Relaxed structures: La2Cl3I3

In La2Cl3I3, every La atom was replaced by Y or Lu. Each began in the structure of La2Cl3I3, and the atoms and the lattice relaxed within its symmetry.

La2Cl3I3 (P-6), relaxed in r2SCAN:
{"group": "P-6", "cell": {"a": 8.179, "c": 4.505}, "sites": [["Cl", "3k", 0.012, 0.7682, 0.5], ["I", "3j", 0.007, 0.4182, 0], ["La", "1a", 0, 0, 0], ["La", "1d", "1/3", "2/3", 0.5]]}

Y2Cl3I3 (P-6), relaxed in r2SCAN (doubtful: it relaxed to a cell whose proportions differ from the given one's by over 8%):
{"group": "P-6", "cell": {"a": 9.133, "c": 3.881}, "sites": [["Cl", "3k", 0.2222, 0.195, 0.5], ["I", "3j", 0.0511, 0.4482, 0], ["Y", "1a", 0, 0, 0], ["Y", "1d", "1/3", "2/3", 0.5]]}

Lu2Cl3I3 (P-6), unstable to distortion according to a learned potential, relaxed in r2SCAN:
{"group": "P-6", "cell": {"a": 9.4, "c": 3.758}, "sites": [["Cl", "3k", 0.2161, 0.1825, 0.5], ["I", "3j", 0.063, 0.4587, 0], ["Lu", "1a", 0, 0, 0], ["Lu", "1d", "1/3", "2/3", 0.5]]}

Lu2Cl3I3 (P-6), held on the lattice of La2Cl3I3, relaxed in PBEsol:
{"group": "P-6", "cell": {"a": 7.997, "c": 4.448}, "sites": [["Cl", "3k", 0.0036, 0.7711, 0.5], ["I", "3j", 0.0329, 0.422, 0], ["Lu", "1a", 0, 0, 0], ["Lu", "1d", "1/3", "2/3", 0.5]]}

Lu2Cl3I3 (P-6), held on the lattice of La2Cl3I3, relaxed in r2SCAN:
{"group": "P-6", "cell": {"a": 8.181, "c": 4.504}, "sites": [["Cl", "3k", 0.0007, 0.7728, 0.5], ["I", "3j", 0.0366, 0.4241, 0], ["Lu", "1a", 0, 0, 0], ["Lu", "1d", "1/3", "2/3", 0.5]]}
